Relaxed structures from a DFT study of interstitial Li in Si2ON2 (Cmc21)

They can include metastable forms and reference structures, such as a clean host or a free molecule. Learned potentials proposed many of the starting structures, and made any amorphous part.

A periodic cell (LiN32O16Si32, charge -2, net moment 1 μB), relaxed in DD-RSH-CAM:
81
Lattice="8.8846 -5.5009 0 -8.8846 -5.5009 0 0 -5.5009 -9.712" pbc="T T T"
Si 1.135 -15.752 -9.677
Si 2.849 -13.002 -9.71
O 0.006 -9.977 -9.558
O -4.383 -12.808 -9.532
O 4.444 -12.748 -9.526
N -6.894 -11.707 -9.008
N -1.976 -11.71 -8.978
N 2.015 -11.681 -8.96
N 6.952 -11.708 -8.973
N -2.437 -8.952 -8.981
N 2.458 -8.94 -8.981
N -2.245 -14.472 -8.941
N 2.324 -14.422 -8.93
Li 0.027 -14.027 -8.253
O 0.323 -4.805 -8.103
Si 1.36 -6.137 -7.405
Si -1.589 -11.848 -7.317
Si 1.627 -11.817 -7.301
Si -6.028 -9.106 -7.314
Si -2.863 -9.087 -7.329
Si 6.039 -9.138 -7.342
Si 2.842 -9.009 -7.311
Si -1.536 -6.355 -7.316
O 0.018 -12.201 -7.198
O -4.435 -9.357 -7.17
O 4.44 -9.329 -7.169
O -0.045 -6.837 -6.894
N -2.439 -13.129 -6.553
N -1.969 -10.359 -6.555
N -2.501 -7.604 -6.555
N 2.418 -7.54 -6.567
N 2.479 -13.086 -6.524
N 6.862 -10.392 -6.51
N 1.977 -10.322 -6.541
N -6.765 -10.37 -6.439
Si -1.587 -10.232 -4.881
Si 1.582 -10.198 -4.869
Si -2.861 -7.47 -4.892
Si 5.999 -7.49 -4.898
Si -6.014 -7.449 -4.859
Si 2.828 -7.436 -4.925
Si -1.575 -4.727 -4.876
Si 1.611 -4.705 -4.852
O -0.01 -9.998 -4.692
O -4.433 -7.208 -4.652
O 4.428 -7.229 -4.708
O 0.009 -4.454 -4.69
N -2.014 -11.726 -4.143
N 2.017 -11.679 -4.104
N -2.457 -8.963 -4.129
N 6.414 -8.971 -4.106
N -6.431 -8.926 -4.075
N 2.423 -8.922 -4.111
N -1.975 -6.219 -4.106
N 1.999 -6.185 -4.075
Si 7.319 -6.375 -2.479
O 0.001 -12.242 -2.408
Si -2.827 -9.134 -2.45
Si 2.793 -9.11 -2.425
Si -1.573 -6.357 -2.447
Si -7.319 -6.324 -2.432
Si 1.597 -6.337 -2.429
Si -2.909 -3.604 -2.446
Si 2.889 -3.568 -2.428
O -4.417 -9.361 -2.256
O 4.397 -9.37 -2.262
O 0.009 -6.559 -2.242
N -1.936 -10.388 -1.733
N 1.871 -10.33 -1.683
N -6.387 -7.577 -1.681
N -2.426 -7.634 -1.692
N 2.461 -7.594 -1.666
N 6.411 -7.616 -1.693
N -2.01 -4.866 -1.687
N 2.004 -4.838 -1.676
Si -1.164 -10.271 -0.123
Si -2.796 -7.536 -0.017
Si -1.577 -4.713 -0.034
Si 1.599 -4.695 -0.018
Si -2.843 -1.931 -0.017
Si 2.887 -1.927 -0.007

A periodic cell (LiN32O16Si32, charge -2, atomic moments summing to 0.3 μB), relaxed in r2SCAN:
81
Lattice="8.8846 -5.5009 0 -8.8846 -5.5009 0 0 -5.5009 -9.712" pbc="T T T"
Si 1.612 -10.199 -9.705
O -0.009 -15.413 -9.504
O 4.427 -12.654 -9.528
O -4.43 -12.631 -9.469
O 0.01 -9.888 -9.524
N -2.501 -14.474 -8.996
N 2.469 -14.428 -8.979
N -6.911 -11.685 -8.979
N -1.936 -11.73 -8.973
N 6.914 -11.731 -9.015
N -2.5 -8.975 -8.977
N 1.961 -11.7 -8.941
N 2.49 -8.931 -8.943
Si -1.57 -11.867 -7.305
Si 1.595 -11.846 -7.286
Si -6.085 -9.121 -7.283
Si -2.909 -9.112 -7.308
Si 2.892 -9.077 -7.284
Si 6.055 -9.143 -7.304
Si -1.561 -6.388 -7.339
Si 1.563 -6.336 -7.294
O 0.003 -6.824 -7.228
O 0.009 -12.129 -7.05
O -4.484 -9.442 -7.084
O 4.465 -9.429 -7.064
N -2.46 -13.129 -6.559
N -1.976 -10.359 -6.559
N 6.981 -10.384 -6.602
N -7.041 -10.326 -6.555
N -2.514 -7.606 -6.564
N 2.494 -13.092 -6.536
N 1.968 -10.33 -6.545
N 2.535 -7.565 -6.55
Si -1.143 -4.771 -4.978
Si -1.574 -10.206 -4.896
Si 1.596 -10.186 -4.877
Si -6.042 -7.501 -4.857
Si 6.094 -7.534 -4.874
Si -2.85 -7.424 -4.877
Si 2.89 -7.416 -4.865
Si 1.114 -4.737 -4.838
O 0.006 -9.911 -4.665
O 4.508 -7.252 -4.627
O -4.449 -7.199 -4.63
N 1.962 -6.205 -4.164
N -1.94 -11.715 -4.135
N 1.984 -11.688 -4.116
N -2.461 -8.956 -4.141
N 6.639 -8.986 -4.106
N -6.558 -8.938 -4.087
N 2.487 -8.943 -4.137
N -1.912 -6.212 -4.133
Li 0.021 -2.996 -3.419
O 0.266 -4.803 -3.221
Si -2.857 -9.087 -2.479
Si 2.843 -9.017 -2.459
Si -1.532 -6.356 -2.466
Si 7.298 -6.351 -2.461
Si 1.362 -6.154 -2.542
Si -2.843 -3.647 -2.497
Si 2.861 -3.617 -2.467
Si -7.255 -6.323 -2.446
O 0.02 -12.245 -2.303
O -4.428 -9.418 -2.301
O 4.438 -9.389 -2.297
O -0.044 -6.883 -2.018
N -1.934 -10.347 -1.713
N 1.945 -10.315 -1.697
N -6.371 -7.584 -1.679
N -2.529 -7.59 -1.712
N 6.413 -7.624 -1.71
N 2.439 -7.529 -1.732
N -2.015 -4.893 -1.654
N 2.116 -4.874 -1.583
Si 2.829 -7.426 -0.078
Si -2.862 -7.459 -0.039
Si -7.305 -4.68 -0.016
Si -1.574 -4.72 -0.021
Si 7.301 -4.715 -0.029
Si -2.888 -1.975 -0.045
Si 2.875 -1.937 -0.004

A periodic cell (LiN32O16Si32, charge -2, atomic moments summing to 0.3 μB), relaxed in r2SCAN:
81
Lattice="8.8846 -5.5009 0 -8.8846 -5.5009 0 0 -5.5009 -9.712" pbc="T T T"
Si -1.115 -15.741 -9.696
O 4.376 -12.753 -9.486
O -4.434 -12.699 -9.486
O -0.006 -9.909 -9.522
N 2.245 -14.487 -8.961
N -6.971 -11.714 -8.988
N -1.983 -11.687 -8.973
N 1.939 -11.715 -8.99
N 6.92 -11.704 -9.019
N 2.463 -8.956 -8.997
N -2.486 -8.942 -8.992
N -2.325 -14.438 -8.945
Li -0.023 -13.998 -8.275
O -0.262 -4.805 -8.079
Si -6.042 -9.148 -7.353
Si -1.36 -6.154 -7.399
Si 1.585 -11.852 -7.316
Si -1.63 -11.822 -7.302
Si 2.858 -9.089 -7.335
Si 6.024 -9.118 -7.325
Si -2.842 -9.015 -7.315
Si 1.534 -6.357 -7.321
O -0.022 -12.244 -7.158
O -4.438 -9.387 -7.152
O 4.429 -9.422 -7.16
O 0.045 -6.884 -6.875
N 2.468 -13.125 -6.564
N -1.946 -10.314 -6.552
N 1.934 -10.347 -6.569
N 2.531 -7.591 -6.568
N -2.439 -7.528 -6.588
N -2.517 -13.084 -6.537
N -6.867 -10.396 -6.51
N 6.772 -10.373 -6.441
Si -1.58 -10.181 -4.872
Si 1.583 -10.216 -4.885
Si -5.997 -7.476 -4.9
Si 2.862 -7.459 -4.894
Si -2.828 -7.425 -4.934
Si 6.009 -7.439 -4.861
Si 1.575 -4.721 -4.876
Si -1.61 -4.698 -4.849
O -4.426 -7.154 -4.673
O -0.008 -4.387 -4.668
O 0.009 -9.914 -4.648
O 4.431 -7.132 -4.61
N 1.973 -11.73 -4.157
N -1.974 -11.686 -4.125
N -6.383 -8.975 -4.121
N 2.499 -8.972 -4.139
N -2.47 -8.928 -4.123
N 6.396 -8.932 -4.087
N -1.959 -6.199 -4.087
N 1.937 -6.229 -4.115
Si -7.325 -6.387 -2.482
Si 2.909 -3.61 -2.451
O -0.005 -12.326 -2.374
Si -2.799 -9.121 -2.427
Si 2.828 -9.144 -2.448
Si 1.571 -6.365 -2.448
Si -1.595 -6.344 -2.43
Si 7.32 -6.337 -2.44
Si -2.894 -3.575 -2.429
O -4.4 -9.439 -2.224
O 4.417 -9.431 -2.211
O -0.01 -6.625 -2.193
N 1.901 -10.383 -1.745
N -1.844 -10.328 -1.7
N -6.372 -7.605 -1.707
N -2.492 -7.591 -1.681
N 2.457 -7.628 -1.701
N 6.348 -7.565 -1.695
N 1.977 -4.857 -1.703
N -1.97 -4.828 -1.688
Si 1.141 -10.272 -0.119
Si -2.842 -7.501 -0.002
Si 2.789 -7.534 -0.017
Si -1.596 -4.684 -0.022
Si 1.574 -4.704 -0.04
Si -2.891 -1.915 -0.009
Si 2.851 -1.923 -0.021
